Crystal record: MgCu2S2Se (P3m1)

This crystal was built from MgZn2S2Se (P3m1; itself made from ZnS by substitution) by replacing Zn by Cu.

PBE: plane-wave DFT (VASP), gave the structure
PET-OMAD-S: machine-learned potential, relaxed for itself

Computing times, on virtual CPUs of a shared server
Method | k-points | One run
PBE (VASP) | 11×11×4 | 4.1 min on 1 CPU
PET-OMAD-S | n/a | under 1 s on 1 CPU
One run is the wall time to compute the 6-atom cell from scratch, at fixed geometry with those k-points, plus any analysis of its bands, orbitals and charges, which differs between methods.

The density of states is a broadened average over interpolated bands, and can be 20% or more from the value at the Fermi level itself. The formation energy's elemental references include the S8 molecule.

The crystal is trigonal (P3m1). Its primitive cell in fractional coordinates:
a, b, c = 3.86, 3.86, 9.489 Å; α, β, γ = 90°, 90°, 120°
Mg 0 0 0.9812
S 0 0 0.7235
S 0.6667 0.3333 0.4217
Cu 0.6667 0.3333 0.6629
Cu 0.3333 0.6667 0.3574
Se 0.3333 0.6667 0.1033

At 0 K, PET-OMAD-S finds almost no stiffness against one strain.

Formation energy (eV/atom): PBE gives −0.452, PET-OMAD-S gives −0.465
Volume per atom (Å³): PBE gives 20.40, PET-OMAD-S gives 19.38
Density of states at E_F (states/eV per atom): PBE gives 0.79

It has no band gap in PBE, and the states at the Fermi level are mainly Cu d and S p.